Relaxed structures: Pb2HfTiO6

In Pb2HfTiO6, every Pb atom was replaced by Mg, Ge or Sn. Each began in the structure of Pb2HfTiO6, and the atoms and the lattice relaxed within its symmetry.

Mg2HfTiO6 (Fm-3m), unstable to distortion according to a learned potential, relaxed in r2SCAN (VASP):
{"group": "Fm-3m", "cell": {"a": 7.847}, "sites": [["Hf", "4a", 0, 0, 0], ["Mg", "8c", 0.25, 0.25, 0.25], ["O", "24e", 0, 0, 0.2562], ["Ti", "4b", 0, 0, 0.5]]}

Mg2HfTiO6 (Fm-3m), unstable to distortion according to a learned potential, relaxed in LDA (Quantum ESPRESSO):
{"group": "Fm-3m", "cell": {"a": 7.788}, "sites": [["Hf", "4a", 0, 0, 0], ["Mg", "8c", 0.25, 0.25, 0.25], ["O", "24e", 0, 0, 0.2569], ["Ti", "4b", 0, 0, 0.5]]}

Ge2HfTiO6 (Fm-3m), unstable to distortion according to a learned potential, relaxed in r2SCAN (VASP):
{"group": "Fm-3m", "cell": {"a": 7.918}, "sites": [["Ge", "8c", 0.25, 0.25, 0.25], ["Hf", "4a", 0, 0, 0], ["O", "24e", 0, 0, 0.2564], ["Ti", "4b", 0, 0, 0.5]]}

Ge2HfTiO6 (Fm-3m), unstable to distortion according to a learned potential, relaxed in LDA (Quantum ESPRESSO):
{"group": "Fm-3m", "cell": {"a": 7.838}, "sites": [["Ge", "8c", 0.25, 0.25, 0.25], ["Hf", "4a", 0, 0, 0], ["O", "24e", 0, 0, 0.2571], ["Ti", "4b", 0, 0, 0.5]]}

Ge2HfTiO6 (Fm-3m), unstable to distortion according to a learned potential, relaxed in PBE (VASP):
{"group": "Fm-3m", "cell": {"a": 7.975}, "sites": [["Ge", "8c", 0.25, 0.25, 0.25], ["Hf", "4a", 0, 0, 0], ["O", "24e", 0, 0, 0.2564], ["Ti", "4b", 0, 0, 0.5]]}

Sn2HfTiO6 (Fm-3m), unstable to distortion according to a learned potential, relaxed in r2SCAN (VASP):
{"group": "Fm-3m", "cell": {"a": 8.02}, "sites": [["Hf", "4a", 0, 0, 0], ["O", "24e", 0, 0, 0.2562], ["Sn", "8c", 0.25, 0.25, 0.25], ["Ti", "4b", 0, 0, 0.5]]}

Sn2HfTiO6 (Fm-3m), unstable to distortion according to a learned potential, relaxed in LDA (Quantum ESPRESSO):
{"group": "Fm-3m", "cell": {"a": 7.934}, "sites": [["Hf", "4a", 0, 0, 0], ["O", "24e", 0, 0, 0.257], ["Sn", "8c", 0.25, 0.25, 0.25], ["Ti", "4b", 0, 0, 0.5]]}

Sn2HfTiO6 (Fm-3m), unstable to distortion according to a learned potential, relaxed in PBE (VASP):
{"group": "Fm-3m", "cell": {"a": 8.074}, "sites": [["Hf", "4a", 0, 0, 0], ["O", "24e", 0, 0, 0.2563], ["Sn", "8c", 0.25, 0.25, 0.25], ["Ti", "4b", 0, 0, 0.5]]}

Sn2HfTiO6 (Fm-3m), held on the lattice of Pb2HfTiO6, relaxed in r2SCAN (VASP):
{"group": "Fm-3m", "cell": {"a": 8.052}, "sites": [["Hf", "4a", 0, 0, 0], ["O", "24e", 0, 0, 0.2562], ["Sn", "8c", 0.25, 0.25, 0.25], ["Ti", "4b", 0, 0, 0.5]]}

Sn2HfTiO6 (Fm-3m), held on the lattice of Pb2HfTiO6, relaxed in LDA (Quantum ESPRESSO):
{"group": "Fm-3m", "cell": {"a": 7.963}, "sites": [["Hf", "4a", 0, 0, 0], ["O", "24e", 0, 0, 0.257], ["Sn", "8c", 0.25, 0.25, 0.25], ["Ti", "4b", 0, 0, 0.5]]}

Sn2HfTiO6 (Fm-3m), held on the lattice of Pb2HfTiO6, relaxed in PBE (VASP):
{"group": "Fm-3m", "cell": {"a": 8.1}, "sites": [["Hf", "4a", 0, 0, 0], ["O", "24e", 0, 0, 0.2562], ["Sn", "8c", 0.25, 0.25, 0.25], ["Ti", "4b", 0, 0, 0.5]]}
